Computed properties of SnPbGe2F8 (P1)

SnPbGe2F8 was derived from SnGeF4 (P21; itself made from SnF2 by substitution) by replacing 50% of the Sn by Pb in an ordered pattern.

The geometry is from rVV10 (our DFT code, 420 eV cutoff). Single-point runs followed with the hybrid PBE0 (our DFT code). Values from r2SCAN+rVV10 (our DFT code) follow a separate relaxation.

Computing times, on virtual CPUs of a shared Intel Xeon (Granite Rapids) server
Method | k-points | One run
rVV10 (our DFT code) | 5×6×4 | 4.1 min on 1 CPU
r2SCAN+rVV10 (our DFT code) | 5×6×4 | 1.7 min on 1 CPU
PBE0 (our DFT code) | 3×3×2 | 4.8 min on 1 CPU
One run is the wall time to compute the 12-atom cell from scratch, at fixed geometry with those k-points, plus any analysis of its bands, orbitals and charges, which differs between methods.

Spin-orbit coupling is left out of the properties listed below, though the crystal holds Pb. The geometry comes from the rVV10 functional, which tends to make lattice constants too large, by up to about 3%.

The crystal is triclinic (P1). Its primitive cell in extended XYZ format, in Å:
12
Lattice="5.4804 0.0009 -0.0022 0.0016 4.4175 0.0003 0.0096 -0.0013 7.9596" pbc="T T T"
F 2.865 4.225 6.471
F 2.587 2.046 1.523
F 0.269 0.335 5.594
F 5.167 2.509 2.372
F 4.575 2.155 7.566
F 0.846 4.307 0.344
F 1.832 2.448 4.308
F 3.58 0.35 3.676
Ge 1.462 1.11 6.974
Ge 4.09 3.386 0.985
Pb 4.195 2.853 4.976
Sn 1.482 0.779 2.958

Sn has 3 F at 2.18 to 2.26 Å; Ge has 3 F at 1.90 to 2.08 Å.

Property | rVV10 | PBE0 | r2SCAN+rVV10
Band gap (eV) | 3.71 | 5.56 | 4.02
Formation energy (eV/atom) | −2.347 | n/a | −2.368
Volume per atom (Å³) | 16.06 | n/a | 15.60

In rVV10 the gap is indirect; the valence edge is mainly F p and Ge s; the conduction edge is mainly Ge p, Pb p and Sn p. Local-orbital LDA in the program SIESTA disagrees on the volume per atom, giving 13.95 Å³.